Computed properties of Ba7CaPb8O24 (Pm-3m)

Ba7CaPb8O24 was derived from Sr7CaTi8O24 (Pm-3m) by replacing Ti by Zr, then replacing Sr by Ba, then replacing Zr by Pb.

PBE: plane-wave DFT (Quantum ESPRESSO), gave the structure
SevenNet-l3i5+D3(BJ): machine-learned potential, relaxed for itself

Computing times, on virtual CPUs of a shared server
Method | k-points | One run
PBE (Quantum ESPRESSO) | 3×3×3 | 6.5 min on 16 CPUs
SevenNet-l3i5+D3(BJ) | n/a | 2.3 s on 1 CPU
One run is the wall time to compute the 40-atom cell from scratch, at fixed geometry with those k-points, plus any analysis of its bands, orbitals and charges, which differs between methods.

A machine-learned potential finds that this structure, once disturbed, distorts and gains at least 47 meV per atom.

data_Ba7CaPb8O24
_symmetry_space_group_name_H-M 'Pm-3m'
_symmetry_Int_Tables_number 221
_cell_length_a 8.665
_cell_length_b 8.665
_cell_length_c 8.665
_cell_angle_alpha 90
_cell_angle_beta 90
_cell_angle_gamma 90
loop_
_atom_site_label
_atom_site_fract_x
_atom_site_fract_y
_atom_site_fract_z
O1 0.2551 0.2551 0.5
O2 0 0.2513 0.2513
Ca1 0.5 0.5 0.5
Pb1 0.251 0.251 0.251
Ba1 0 0.5 0.5
Ba2 0 0 0.5
Ba3 0 0 0

Pb has 6 O at 2.16 to 2.18 Å.

Property | Method and value
Formation energy (eV/atom) | PBE gives −1.627, SevenNet-l3i5+D3(BJ) gives −1.755
Volume per atom (Å³) | PBE gives 16.27, SevenNet-l3i5+D3(BJ) gives 16.06

It has no band gap in PBE.

At 0 K, SevenNet-l3i5+D3(BJ) finds it unstable, with imaginary vibration at the zone centre (down to 159i cm⁻¹).